Relaxed structures from a DFT study of interstitial As in MgO (Fm-3m)

They can include metastable forms and reference structures, such as a clean host or a free molecule. Learned potentials proposed many of the starting structures, and made any amorphous part.

A periodic cell (AsMg39O39, charge +2, net moment 1 μB), relaxed in HSE06:
79
Lattice="-6.306 4.204 6.306 -6.306 -6.306 4.204 6.306 4.204 6.306" pbc="T T T"
O -2.067 -2.096 2.119
O 0.005 -0.153 2.095
Mg -2.13 -0.002 2.104
As 0.531 1.606 2.596
Mg -4.167 -4.206 4.159
O -4.165 -2.09 4.194
Mg -2.081 -2.116 4.21
Mg -4.148 0.041 4.201
O -2.045 0.01 4.198
O -4.188 2.116 4.221
Mg -2.129 2.114 4.211
O -0.005 2.123 4.348
Mg 0.015 -0.172 4.362
Mg 2.307 2.103 4.361
Mg -7.083 -3.41 5.507
O -4.011 -4.182 6.281
Mg -4.168 -2.054 6.291
O -2.07 -2.103 6.294
O -6.278 -1.927 6.296
O -4.173 0.013 6.289
Mg -2.091 0.005 6.297
O 0.022 -0.005 6.331
Mg -6.278 0.057 6.295
O -6.265 2.112 6.324
Mg -4.172 2.094 6.306
O -2.079 2.106 6.31
O 2.138 2.104 6.332
Mg 2.086 4.183 6.311
O 4.217 4.192 6.295
Mg 0.014 2.114 6.361
O -4.179 4.204 6.354
O -8.398 -2.091 8.415
Mg -6.29 -2.054 8.401
O -4.184 -2.142 8.393
Mg -2.063 -2.128 8.362
Mg -8.381 0.031 8.44
O -6.287 0.003 8.405
Mg -4.216 -0.019 8.357
O -2.103 -0.025 8.354
Mg 0.031 -0.017 8.366
Mg -6.273 2.03 8.426
O -4.137 2.054 8.44
Mg -2.037 2.052 8.393
O 0.041 2.117 8.369
Mg 2.167 2.101 8.39
Mg -3.999 4.029 8.416
O -2.027 4.162 8.436
Mg 0.038 4.24 8.368
O 2.111 4.194 8.408
Mg -2.284 -0.145 10.302
O 0.032 -0.01 10.34
Mg 0.168 2.31 10.311
Mg -8.37 -2.105 10.502
O -6.288 -2.1 10.497
O -8.379 -0.01 10.513
Mg -6.291 -0.011 10.501
O -4.23 -0.024 10.475
O -6.275 2.062 10.53
Mg -4.179 2.054 10.537
O -4.12 4.148 10.546
Mg -2.029 4.205 10.535
O 0.043 4.256 10.483
O -2.031 6.298 10.524
Mg 0.042 6.312 10.521
O -1.971 1.99 10.61
Mg -8.301 -0.006 12.605
O -6.275 -0.002 12.606
Mg -4.233 -0.001 12.617
O -2.254 -0.004 12.614
Mg -6.291 2.072 12.643
O -4.233 2.124 12.626
Mg -4.204 4.235 12.644
O -2.095 4.261 12.625
Mg -2.286 2.311 12.747
Mg -2.035 6.321 12.654
O -6.284 2.086 14.712
O -4.164 4.201 14.709
Mg -4.211 2.099 14.751
Mg -6.284 2.095 16.778

A periodic cell (AsMg39O39, charge +1), relaxed in HSE06:
79
Lattice="-6.306 4.204 6.306 -6.306 -6.306 4.204 6.306 4.204 6.306" pbc="T T T"
O -0.094 -0.202 1.998
O -2.09 -2.111 2.112
Mg -2.12 0.004 2.094
As 0.611 1.529 2.689
Mg -4.173 -4.197 4.169
O -4.172 -2.067 4.171
Mg -2.082 -2.109 4.202
Mg -4.151 0.035 4.197
O -2.045 0.01 4.199
O -4.191 2.111 4.223
Mg -2.125 2.124 4.206
Mg 0.045 -0.165 4.354
Mg 2.306 2.069 4.352
O -0.116 2.228 4.398
Mg -6.994 -3.498 5.589
O -3.959 -4.086 6.185
Mg -4.174 -2.065 6.281
O -2.048 -2.078 6.291
O -6.294 -1.914 6.28
O -4.172 0.013 6.289
Mg -2.09 0.012 6.292
O 0.03 0.001 6.324
Mg -6.275 0.054 6.297
O -6.268 2.094 6.299
Mg -4.18 2.101 6.311
O -2.105 2.11 6.332
O 2.135 2.1 6.324
Mg 2.085 4.186 6.3
Mg 0.001 2.129 6.355
O -4.18 4.205 6.356
O -8.422 -2.07 8.41
Mg -6.302 -2.063 8.397
O -4.187 -2.142 8.389
Mg -2.072 -2.123 8.362
Mg -8.384 0.026 8.434
O -6.281 0.004 8.405
Mg -4.214 -0.02 8.358
O -2.107 -0.02 8.355
Mg 0.027 -0.013 8.359
Mg -6.284 2.037 8.415
O -4.145 2.059 8.442
Mg -2.045 2.057 8.398
O 0.034 2.123 8.368
Mg 2.156 2.105 8.387
O -2.032 4.167 8.439
Mg 0.034 4.241 8.373
O 2.11 4.2 8.401
Mg -4.007 4.039 8.454
Mg -2.26 -0.118 10.322
O 0.018 0.002 10.321
Mg 0.139 2.282 10.33
Mg -8.378 -2.098 10.503
O -6.291 -2.075 10.518
O -2.114 -2.111 10.474
O -8.36 -0.002 10.492
Mg -6.289 -0.004 10.496
O -4.225 -0.021 10.473
Mg -4.164 2.041 10.549
O -6.269 2.068 10.527
Mg -2.015 4.191 10.548
O 0.043 4.249 10.476
O -2.034 6.297 10.52
Mg 0.038 6.311 10.519
O -1.956 1.974 10.603
O -4.016 4.045 10.637
Mg -8.306 0.007 12.592
O -6.276 0.003 12.609
Mg -4.234 -0.003 12.62
O -2.268 0.009 12.594
Mg -6.286 2.078 12.642
O -4.231 2.102 12.649
O -2.074 4.256 12.644
Mg -2.263 2.286 12.716
Mg -4.185 4.218 12.654
Mg -2.037 6.32 12.652
O -6.287 2.087 14.712
O -4.175 4.204 14.71
Mg -4.21 2.101 14.753
Mg -6.291 2.101 16.788

A periodic cell (AsMg39O39, net moment 1 μB), relaxed in HSE06:
79
Lattice="-6.306 4.204 6.306 -6.306 -6.306 4.204 6.306 4.204 6.306" pbc="T T T"
O -0.022 -0.06 2.01
O -2.094 -2.108 2.078
Mg -2.136 -0.022 2.077
As 0.245 2.338 3.822
O -2.236 -0.126 4.106
Mg -4.169 -4.195 4.161
O -4.224 -2.127 4.177
Mg -2.134 -2.122 4.196
Mg -0.015 -0.197 4.2
Mg -4.226 -0.031 4.184
O -4.245 2.114 4.171
Mg -2.312 2.096 4.174
Mg 2.464 2.133 4.28
O -0.682 1.447 4.97
Mg -6.452 -4.348 5.877
O -4.116 -4.178 6.236
O -6.288 -2.013 6.227
Mg -6.285 0.035 6.248
Mg -2.032 0.092 6.237
Mg -4.189 -2.085 6.296
O -2.078 -2.096 6.28
O -4.201 0.032 6.275
O -6.29 2.096 6.28
Mg -4.236 2.132 6.332
O 2.166 2.121 6.325
O 0.097 -0.171 6.42
O -2.284 2.207 6.443
Mg 0.091 2.208 6.49
Mg -4.14 0.077 8.35
O -8.398 -2.081 8.396
O -4.074 -1.965 8.39
Mg -2.039 -2.021 8.354
Mg -8.425 0.037 8.378
Mg 0.025 -0.005 8.371
O -6.298 0.124 8.383
O -2.069 0.059 8.367
Mg -6.299 2.119 8.384
O -4.228 2.146 8.443
O 0.022 2.143 8.42
Mg 2.138 2.115 8.414
Mg -2.123 2.151 8.412
O -2.087 4.25 8.422
O 2.083 4.212 8.36
Mg -4.208 4.253 8.407
Mg 0.007 4.257 8.407
Mg -6.278 -1.742 8.476
O -0.009 0.002 10.348
Mg -2.157 0.016 10.412
O -10.537 -2.06 10.487
Mg -8.43 -2.097 10.51
Mg -4.173 -2.067 10.469
O -2.082 -2.092 10.474
O -6.297 -2.034 10.521
O -8.381 0.005 10.471
O -4.212 0.025 10.463
Mg -6.296 0.056 10.524
O -6.299 2.074 10.505
Mg -4.177 2.109 10.507
O -2.084 2.11 10.488
Mg 0.016 2.133 10.467
O -4.177 4.219 10.512
Mg -2.057 4.185 10.498
O 0.016 4.222 10.473
O -1.973 6.319 10.505
Mg 0.033 6.31 10.484
O -2.169 -0.02 12.505
Mg 0.007 8.35 12.527
Mg -8.369 0.021 12.565
O -6.286 0.019 12.589
Mg -4.211 0.004 12.555
Mg -6.284 2.074 12.633
O -4.158 2.083 12.595
Mg -2.061 2.095 12.601
Mg -4.194 4.189 12.605
O -2.084 4.218 12.588
Mg -2.04 6.314 12.638
O -6.282 2.074 14.709
Mg -4.205 2.134 14.69
O -4.169 4.221 14.7

A periodic cell (AsMg39O39, charge -1), relaxed in HSE06:
79
Lattice="-6.306 4.204 6.306 -6.306 -6.306 4.204 6.306 4.204 6.306" pbc="T T T"
O -0.01 -0.062 2.004
O -2.081 -2.113 2.065
Mg -2.128 -0.011 2.07
O -2.296 -0.169 4.047
As 0.207 2.31 3.985
Mg -2.281 2.145 4.146
Mg -4.167 -4.188 4.162
O -4.235 -2.13 4.169
Mg -2.127 -2.112 4.185
Mg 0.067 -0.164 4.162
Mg -4.232 -0.024 4.171
O -4.237 2.121 4.171
Mg 2.427 2.055 4.241
O -0.814 1.296 5.028
Mg -6.378 -4.278 5.967
O -4.094 -4.174 6.2
O -6.286 -1.994 6.188
Mg -6.279 0.036 6.245
Mg -2.012 0.106 6.196
Mg -4.194 -2.086 6.293
O -2.067 -2.081 6.274
O -4.196 0.04 6.269
O -6.29 2.099 6.275
Mg -4.232 2.141 6.326
O 2.196 2.108 6.353
O 0.164 -0.19 6.47
Mg 0.067 2.181 6.465
O -2.301 2.267 6.48
Mg -4.145 0.058 8.344
O 2.069 4.219 8.341
O -8.472 -2.008 8.398
O -4.089 -1.983 8.367
Mg -2.053 -2.03 8.35
Mg -6.366 -1.778 8.45
Mg 0.028 -0.003 8.394
Mg -8.435 0.053 8.378
O -6.298 0.107 8.377
O -2.066 0.053 8.367
Mg -6.298 2.114 8.381
O -4.234 2.133 8.441
Mg -2.125 2.15 8.416
O 0.015 2.143 8.415
Mg 2.138 2.125 8.408
Mg -4.198 4.252 8.4
O -2.083 4.264 8.431
Mg 0.003 4.261 8.394
Mg -4.198 -2.091 10.441
Mg -2.137 0.004 10.429
O -0.01 -0.001 10.39
Mg -8.433 -2.074 10.514
O -2.086 -2.093 10.467
O -10.546 -2.05 10.49
O -6.314 -1.999 10.55
O -8.372 0.025 10.471
O -4.205 0.019 10.455
Mg -6.288 0.058 10.515
O -6.288 2.086 10.502
Mg -4.161 2.093 10.506
O -2.069 2.097 10.481
Mg 0.017 2.132 10.46
O -4.105 4.143 10.511
Mg -2.045 4.175 10.496
O 0.018 4.234 10.463
O -1.988 6.321 10.499
Mg 0.031 6.32 10.485
O -2.164 -0.014 12.496
Mg -8.366 0.033 12.56
O -6.284 0.034 12.594
Mg -4.205 -0.002 12.552
Mg -6.272 2.084 12.629
O -4.148 2.068 12.593
Mg -2.057 2.093 12.6
Mg -4.173 4.187 12.613
O -2.071 4.219 12.585
Mg -2.048 6.32 12.626
O -6.288 2.072 14.725
Mg -4.215 2.146 14.694
O -4.172 4.236 14.72
Mg -6.302 2.066 16.755

A periodic cell (AsMg39O39, charge -2, net moment 1 μB), relaxed in HSE06:
79
Lattice="-6.306 4.204 6.306 -6.306 -6.306 4.204 6.306 4.204 6.306" pbc="T T T"
O -2.039 -2.15 2.139
Mg -2.11 -0.077 2.089
O 0.012 -0.06 2.118
Mg -4.193 -0.206 4.124
Mg -2.076 -2.183 4.199
O -2.028 -0.133 4.19
Mg -0.01 -0.102 4.168
O 0.052 2.02 4.194
Mg 2.114 2.043 4.179
Mg -1.916 2.058 4.187
As -4.217 2.153 4.211
O -4.169 -2.187 4.252
Mg -4.172 -4.271 4.41
Mg -6.219 -0.048 6.209
Mg -2.14 -0.048 6.244
O 2.084 2.03 6.208
Mg -6.327 -4.272 6.307
O -6.258 -2.179 6.307
Mg -4.192 -2.157 6.319
O -2.111 -2.175 6.286
O -0.01 -0.072 6.265
Mg 0.026 2.036 6.324
Mg -2.101 4.112 6.281
O 0.03 4.133 6.29
Mg 2.117 4.071 6.298
O 4.176 4.108 6.293
O -4.188 -4.243 6.364
O -4.187 -0.123 6.374
O -2.008 2.031 6.38
O -6.371 2.059 6.391
Mg -4.202 2.068 6.494
O -4.169 4.2 6.467
Mg -0.232 -0.075 8.347
O 2.122 4.01 8.322
Mg -6.236 -2.159 8.391
O -4.195 -2.181 8.409
Mg -2.158 -2.172 8.403
O -8.223 -2.099 8.413
Mg -8.134 -0.057 8.434
Mg -4.191 -0.082 8.413
O -2.178 -0.052 8.397
O -6.2 -0.043 8.42
Mg 2.115 1.823 8.389
O -4.193 2.042 8.447
O -0.027 2.036 8.384
Mg -6.304 2.077 8.414
Mg -2.077 2.058 8.413
O -2.086 4.144 8.397
Mg 0.049 4.122 8.394
Mg -4.198 4.161 8.43
O 1.476 -0.057 9.007
O 0.004 4.033 10.431
O -4.202 4.145 10.416
Mg -2.045 4.092 10.443
O -8.392 -0.068 10.495
Mg -6.29 -0.084 10.506
O -4.196 -0.097 10.468
Mg -2.11 -0.085 10.524
O -6.285 2.014 10.492
Mg -4.191 2.026 10.458
O -2.114 2.01 10.466
Mg 0.006 1.961 10.488
O -2.148 6.228 10.473
Mg -0.196 6.264 10.513
O -0.147 -0.08 10.649
Mg -4.254 4.137 12.348
Mg -4.185 -0.058 12.431
O -4.212 2.102 12.438
O -1.876 4.131 12.392
O -6.374 -0.079 12.512
Mg -8.392 -0.073 12.587
O -2.061 -0.064 12.565
Mg -6.291 2.005 12.622
Mg -2.091 2.085 12.609
Mg 0.025 8.366 12.564
Mg -2.121 6.165 12.654
O -3.496 4.21 14.006
O -6.494 2.089 14.675
Mg -4.142 2.421 14.66

A periodic cell (AsMg39O39, charge -3), relaxed in HSE06:
79
Lattice="-6.306 4.204 6.306 -6.306 -6.306 4.204 6.306 4.204 6.306" pbc="T T T"
O -2.014 -2.077 2.114
Mg -2.054 -0.036 2.067
O 0.036 -0.04 2.134
O -4.191 -2.193 4.16
Mg -2.089 -2.183 4.166
Mg -4.171 -0.178 4.157
O -2.021 -0.12 4.187
Mg 0.009 -0.095 4.197
Mg -1.935 2.041 4.191
O 0.041 2.042 4.186
Mg 2.087 2.053 4.168
As -4.248 2.176 4.245
Mg -4.198 -4.331 4.254
O -2.192 -2.169 6.194
Mg -6.229 -0.003 6.235
O 2.1 2.098 6.189
Mg -6.303 -4.265 6.291
O -4.2 -4.235 6.323
Mg -4.214 -2.165 6.268
O -6.252 -2.112 6.326
Mg -2.103 -0.071 6.267
O 0.021 -0.075 6.266
Mg 0.051 2.022 6.321
Mg -2.071 4.109 6.301
O 0.029 4.134 6.274
Mg 2.113 4.12 6.281
O 4.179 4.143 6.279
O -4.175 -0.118 6.372
O -6.382 2.049 6.394
O -1.953 1.999 6.379
Mg -4.118 2.069 6.543
O -3.954 4.008 6.696
Mg -8.238 0.019 8.335
O 2.127 4.066 8.315
O -4.226 -2.156 8.395
Mg -2.243 -2.165 8.373
O -8.236 -2.061 8.359
Mg -6.258 -2.124 8.381
Mg -4.192 -0.063 8.415
Mg -0.097 -0.131 8.364
O -6.237 -0.021 8.411
O -2.139 -0.045 8.396
O 0.05 2.006 8.389
Mg 2.149 2.019 8.355
Mg -6.287 2.101 8.409
Mg -2.042 2.051 8.424
Mg 0.046 4.142 8.397
O -4.187 1.989 8.505
O -1.999 4.14 8.463
Mg -4.177 4.162 8.514
Mg -0.246 6.259 10.422
O -8.394 -0.062 10.463
Mg -6.316 -0.072 10.47
O -4.194 -0.086 10.477
Mg -2.086 -0.071 10.505
O -6.281 2.023 10.499
Mg -4.187 2.041 10.49
Mg 0.008 2.033 10.488
O -2.131 2.061 10.473
Mg -2.063 4.113 10.48
O -0.003 4.061 10.462
O -4.209 4.158 10.479
O -2.215 6.175 10.474
O -0.198 0.148 10.713
O -6.368 -0.099 12.461
Mg -4.182 -0.067 12.45
O -4.152 2.137 12.46
Mg -2.018 2.05 12.547
O -1.952 4.147 12.475
Mg -4.147 4.205 12.466
Mg -8.419 -0.065 12.552
O -2.069 -0.062 12.582
Mg -6.306 2.001 12.594
Mg -2.104 6.248 12.62
O -3.757 4.416 14.283
O -6.736 1.879 14.461
Mg -3.943 2.401 14.476
O -5.138 3.148 15.601
Mg -6.16 1.984 16.631

A periodic cell (AsMg39O39, charge +5), relaxed in DD-RSH-CAM:
79
Lattice="-6.306 4.204 6.306 -6.306 -6.306 4.204 6.306 4.204 6.306" pbc="T T T"
O -2.051 -2.117 2.07
O 0.084 0.312 2.076
Mg -1.163 0.92 3.315
O 0.088 2.163 3.885
Mg -4.076 -4.18 4.109
O -4.195 -2.109 4.194
Mg -2.08 -2.117 4.211
Mg -4.215 0.01 4.204
Mg 2.214 2.136 4.232
O -4.218 2.152 4.178
O -2.198 -0.088 4.297
Mg 0.423 -0.298 4.468
Mg -2.393 2.483 4.499
O -4.366 -4.15 6.247
As -6.122 -4.054 6.153
O -6.231 -2.298 6.242
O -8.071 -4.162 6.26
O -2.059 -2.108 6.304
Mg -4.077 -1.992 6.279
O -4.205 0.031 6.309
Mg -2.085 0.019 6.323
O 0.058 0.045 6.288
Mg -6.263 0.115 6.284
O -2.056 2.143 6.326
O 2.128 2.123 6.282
O -6.282 2.152 6.332
Mg -4.231 2.12 6.374
Mg 0.04 2.139 6.4
Mg 3.933 3.924 8.049
Mg 0.018 0.017 8.295
O -4.189 -2.1 8.354
Mg -2.069 -2.085 8.378
O -8.373 -2.011 8.377
Mg -6.268 -2.026 8.424
Mg -8.353 0.02 8.392
O -6.263 -0.015 8.372
Mg -4.162 0.001 8.384
O -2.043 0.024 8.396
Mg -6.269 1.99 8.413
O -4.195 2.128 8.419
Mg -2.066 2.118 8.406
O 0.026 2.097 8.408
Mg 2.078 2.065 8.417
Mg -4.09 4.167 8.39
Mg 0.026 4.228 8.394
O 2.095 4.23 8.371
O -2.065 4.252 8.4
Mg -4.243 -2.081 10.408
O -2.059 -2.088 10.426
Mg -2.101 0.003 10.426
Mg 0.038 2.202 10.415
O -10.475 -2.069 10.505
O -6.286 -2.112 10.469
O -8.365 0.03 10.522
Mg -6.263 0.007 10.496
O -4.143 -0.012 10.516
Mg -4.073 2.025 10.488
O -6.243 2.078 10.481
O -2.027 2.082 10.506
O -4.07 4.228 10.493
Mg -2.035 4.213 10.479
O 0.037 4.223 10.52
O -2.064 6.323 10.466
Mg 0.025 6.324 10.501
Mg -8.357 -2.003 10.573
O 0.081 0.039 10.705
Mg -2.05 6.26 12.518
Mg -8.265 0.028 12.61
O -6.269 0.012 12.601
Mg -4.287 0.015 12.591
O -4.16 2.106 12.588
Mg -2.111 2.174 12.577
O -2.019 4.204 12.594
Mg -6.287 2.061 12.652
Mg -4.074 4.242 12.656
O -6.278 2.159 14.713
Mg -4.247 2.199 14.688
O -4.195 4.231 14.702
Mg -6.258 2.072 16.746

A periodic cell (AsMg39O39, charge +4, net moment 1 μB), relaxed in DD-RSH-CAM:
79
Lattice="-6.306 4.204 6.306 -6.306 -6.306 4.204 6.306 4.204 6.306" pbc="T T T"
O -2.081 -2.153 2.074
O 0.057 -0.046 2.087
Mg -0.979 1.119 3.094
Mg -4.003 -4.187 4.044
O -4.164 -2.084 4.192
Mg -2.044 -2.102 4.183
Mg -4.182 0.037 4.178
O -2.044 0.044 4.166
O -4.228 2.144 4.222
O 0.059 2.148 4.238
Mg 2.167 2.125 4.285
Mg 0.273 -0.257 4.435
Mg -2.34 2.357 4.458
As -5.936 -3.861 5.975
O -4.259 -4.089 6.202
O -6.172 -2.183 6.195
O -2.034 -2.079 6.287
Mg -4 -1.924 6.289
O -4.161 0.041 6.281
Mg -2.043 0.047 6.313
O 0.048 0.007 6.32
Mg -6.265 0.102 6.28
O -6.289 2.111 6.307
O -2.089 2.14 6.348
Mg 0.031 2.129 6.336
O 2.144 2.112 6.306
Mg -6.273 4.122 6.283
Mg -4.218 2.113 6.358
Mg 3.97 3.944 8.171
Mg 0.017 0.007 8.312
O -8.377 -2.058 8.39
O -4.185 -2.101 8.357
Mg -2.062 -2.085 8.407
Mg -8.335 -0.003 8.367
O -6.264 -0.022 8.357
Mg -4.173 0.008 8.394
O -2.046 0.009 8.419
Mg -6.277 2.05 8.413
O -4.177 2.092 8.416
Mg -2.078 2.102 8.406
O 0.021 2.098 8.385
Mg 2.088 2.067 8.384
Mg -4.141 4.116 8.403
O -2.09 4.248 8.412
Mg 0.025 4.241 8.376
O 2.08 4.195 8.384
Mg -6.274 -2.059 8.484
Mg 0.027 2.274 10.347
O -10.49 -2.053 10.524
O -6.288 -2.089 10.507
Mg -4.228 -2.086 10.455
O -2.067 -2.09 10.479
O -8.345 0.018 10.515
Mg -6.26 0.008 10.502
O -4.182 -0.013 10.494
Mg -2.164 0.001 10.473
Mg -4.131 2.044 10.497
O -6.255 2.058 10.509
O -2.038 2.087 10.51
O -4.137 4.22 10.495
Mg -2.071 4.219 10.487
O 0.032 4.237 10.505
O -2.089 6.325 10.475
Mg 0.024 6.318 10.505
Mg -8.368 -2.043 10.571
O 0.135 0.106 10.604
Mg -8.266 0.024 12.613
O -6.263 0.01 12.618
Mg -4.227 0.008 12.604
O -2.138 0.036 12.581
O -4.192 2.119 12.601
Mg -2.172 2.132 12.589
Mg -4.119 4.218 12.641
O -2.037 4.181 12.586
Mg -2.066 6.26 12.552
Mg -6.268 2.062 12.655
O -6.285 2.144 14.743
Mg -4.24 2.156 14.705
O -4.186 4.213 14.692

A periodic cell (AsMg39O39, charge +3), relaxed in DD-RSH-CAM:
79
Lattice="-6.306 4.204 6.306 -6.306 -6.306 4.204 6.306 4.204 6.306" pbc="T T T"
O -2.089 -2.166 2.071
O 0.025 -0.172 2.107
Mg -0.868 1.222 2.99
Mg -3.986 -4.177 4.027
O -1.992 0.093 4.124
Mg -2.034 -2.099 4.172
O -4.118 -2.043 4.159
Mg -4.173 0.045 4.168
O -4.233 2.137 4.24
Mg 2.132 2.123 4.297
Mg 0.196 -0.23 4.425
O 0.029 2.12 4.369
Mg -2.309 2.285 4.436
As -5.872 -3.795 5.904
O -4.16 -4.017 6.133
O -6.1 -2.084 6.124
O -2.022 -2.058 6.288
Mg -3.984 -1.91 6.277
O -4.136 0.049 6.277
O 0.043 -0.012 6.348
Mg -6.261 0.067 6.268
Mg -2.031 0.054 6.326
O -6.293 2.084 6.298
Mg 0.023 2.123 6.349
O 2.152 2.108 6.317
Mg -6.277 4.104 6.314
Mg -4.216 2.105 6.354
O -2.109 2.136 6.364
Mg 4.003 3.968 8.236
O -8.374 -2.086 8.389
O -4.186 -2.105 8.367
Mg -2.063 -2.087 8.422
Mg -8.333 -0.019 8.355
O -6.266 -0.037 8.354
Mg -4.177 0.002 8.401
O -2.051 0.004 8.436
Mg 0.025 0.005 8.351
Mg -6.285 2.038 8.414
O -4.175 2.076 8.422
Mg -2.089 2.098 8.415
O 0.017 2.112 8.375
Mg 2.102 2.074 8.377
Mg -4.178 4.104 8.408
O -2.107 4.244 8.416
Mg 0.016 4.246 8.376
O 2.076 4.186 8.384
Mg -6.276 -2.092 8.497
Mg 0.036 2.291 10.33
O -10.499 -2.057 10.531
O -6.291 -2.079 10.523
Mg -4.221 -2.09 10.48
O -2.064 -2.085 10.502
O -8.333 0.009 10.496
Mg -6.268 0.002 10.505
O -4.2 -0.013 10.489
Mg -2.178 0.002 10.505
O 0.208 0.184 10.499
O -6.264 2.049 10.529
Mg -4.16 2.051 10.503
O -2.05 2.087 10.516
O -4.169 4.221 10.494
Mg -2.089 4.221 10.49
O 0.025 4.249 10.485
O -2.104 6.325 10.484
Mg 0.015 6.314 10.512
Mg -8.377 -2.062 10.568
Mg -8.302 0.03 12.609
O -6.281 0.011 12.626
Mg -4.238 0.002 12.612
O -2.252 0.01 12.606
O -4.208 2.12 12.606
Mg -2.186 2.102 12.592
Mg -4.138 4.209 12.637
O -2.046 4.168 12.58
Mg -2.071 6.26 12.569
Mg -6.273 2.068 12.661
Mg -4.234 2.135 14.712
O -4.167 4.202 14.679
O -6.288 2.13 14.758

A periodic cell (AsMg39O39, charge +2, net moment 1 μB), relaxed in DD-RSH-CAM:
79
Lattice="-6.306 4.204 6.306 -6.306 -6.306 4.204 6.306 4.204 6.306" pbc="T T T"
O -2.068 -2.095 2.119
O 0.013 -0.14 2.107
Mg -2.136 -0.001 2.105
As 0.539 1.599 2.606
Mg -4.168 -4.207 4.153
O -4.172 -2.089 4.192
Mg -2.087 -2.115 4.211
Mg -4.151 0.042 4.202
O -2.048 0.008 4.2
O -4.189 2.114 4.223
Mg -2.133 2.113 4.211
O -0.001 2.114 4.338
Mg 0.014 -0.179 4.373
Mg 2.316 2.102 4.368
Mg -7.084 -3.408 5.502
O -4.02 -4.191 6.285
Mg -4.17 -2.05 6.291
O -2.071 -2.105 6.296
O -6.282 -1.925 6.294
O -4.173 0.014 6.291
Mg -2.092 0.004 6.299
O 0.024 -0.007 6.334
Mg -6.278 0.052 6.297
O -6.266 2.109 6.325
Mg -4.173 2.094 6.305
O -2.078 2.106 6.309
O 2.14 2.104 6.331
Mg 2.084 4.184 6.309
O 4.217 4.196 6.296
Mg 0.013 2.115 6.357
O -4.179 4.203 6.351
O -8.397 -2.091 8.411
O -4.185 -2.142 8.391
Mg -2.063 -2.128 8.36
Mg -6.289 -2.047 8.401
Mg -8.382 0.032 8.441
O -6.287 0.009 8.408
Mg -4.217 -0.014 8.357
O -2.106 -0.025 8.354
Mg 0.031 -0.018 8.369
Mg -6.275 2.035 8.426
O -4.136 2.056 8.439
Mg -2.035 2.051 8.388
O 0.04 2.121 8.365
Mg 2.166 2.104 8.387
Mg -3.989 4.022 8.419
O -2.027 4.162 8.433
Mg 0.037 4.243 8.366
O 2.111 4.195 8.406
Mg -2.286 -0.143 10.298
O 0.028 -0.01 10.336
Mg 0.164 2.311 10.305
Mg -8.37 -2.104 10.496
O -6.288 -2.098 10.497
O -8.379 -0.008 10.511
Mg -6.289 -0.007 10.5
O -4.228 -0.023 10.473
O -6.276 2.064 10.532
Mg -4.179 2.056 10.54
Mg -2.03 4.207 10.537
O 0.041 4.253 10.481
O -2.031 6.3 10.525
Mg 0.042 6.308 10.52
O -1.968 1.987 10.612
O -4.108 4.137 10.557
Mg -8.304 -0.004 12.602
O -6.276 -0.002 12.605
Mg -4.229 -0.002 12.618
O -2.256 -0.002 12.612
Mg -6.287 2.068 12.646
O -4.23 2.122 12.63
Mg -4.201 4.233 12.645
O -2.094 4.261 12.63
Mg -2.286 2.314 12.746
Mg -2.032 6.322 12.657
O -6.283 2.082 14.711
Mg -4.211 2.098 14.749
O -4.164 4.203 14.708
Mg -6.283 2.094 16.772

A periodic cell (AsMg39O39, charge +1), relaxed in DD-RSH-CAM:
79
Lattice="-6.306 4.204 6.306 -6.306 -6.306 4.204 6.306 4.204 6.306" pbc="T T T"
O -0.092 -0.193 2.006
O -2.092 -2.11 2.111
Mg -2.12 0.005 2.095
As 0.612 1.53 2.699
Mg -4.173 -4.196 4.168
O -4.178 -2.064 4.167
Mg -2.087 -2.11 4.201
Mg -4.153 0.034 4.197
O -2.049 0.006 4.203
O -4.19 2.108 4.225
Mg -2.126 2.125 4.209
Mg 0.036 -0.18 4.366
Mg 2.322 2.074 4.362
O -0.125 2.232 4.391
Mg -7 -3.49 5.58
O -3.965 -4.086 6.182
Mg -4.174 -2.066 6.28
O -2.046 -2.079 6.293
O -6.297 -1.914 6.281
Mg -6.276 0.049 6.299
O -4.173 0.012 6.29
Mg -2.092 0.008 6.295
O 0.031 -0.002 6.326
O -6.269 2.091 6.3
Mg -4.179 2.1 6.309
O -2.105 2.108 6.331
Mg -0.001 2.131 6.348
O 2.137 2.1 6.322
Mg 2.085 4.189 6.3
O -4.18 4.203 6.355
O -8.427 -2.065 8.41
Mg -6.304 -2.061 8.399
O -4.186 -2.142 8.39
Mg -2.07 -2.122 8.362
Mg -8.386 0.028 8.436
O -6.28 0.008 8.406
Mg -4.216 -0.017 8.357
O -2.108 -0.02 8.354
Mg 0.031 -0.013 8.362
Mg -6.286 2.042 8.413
O -4.143 2.059 8.441
Mg -2.042 2.054 8.389
O 0.033 2.127 8.362
Mg 2.155 2.107 8.385
O -2.031 4.166 8.435
Mg 0.033 4.245 8.369
O 2.112 4.201 8.399
Mg -3.994 4.028 8.455
Mg -2.262 -0.117 10.315
O 0.015 0.003 10.32
Mg 0.137 2.285 10.32
Mg -8.379 -2.096 10.499
O -6.29 -2.073 10.518
O -2.113 -2.107 10.473
O -8.359 0 10.49
Mg -6.287 -0.003 10.494
O -4.222 -0.019 10.47
O -6.27 2.067 10.529
O 0.04 4.247 10.473
O -2.03 6.297 10.522
Mg 0.039 6.308 10.519
Mg -4.164 2.041 10.552
O -1.951 1.969 10.604
O -4.005 4.034 10.641
Mg -2.014 4.19 10.55
Mg -8.312 0.01 12.587
O -6.278 0.003 12.608
Mg -4.229 -0.003 12.622
O -2.267 0.013 12.594
Mg -6.283 2.072 12.646
O -2.074 4.256 12.649
O -4.229 2.1 12.654
Mg -2.266 2.29 12.719
Mg -4.184 4.216 12.652
Mg -2.033 6.32 12.655
O -6.287 2.084 14.713
O -4.176 4.206 14.708
Mg -4.211 2.1 14.753
Mg -6.291 2.1 16.79
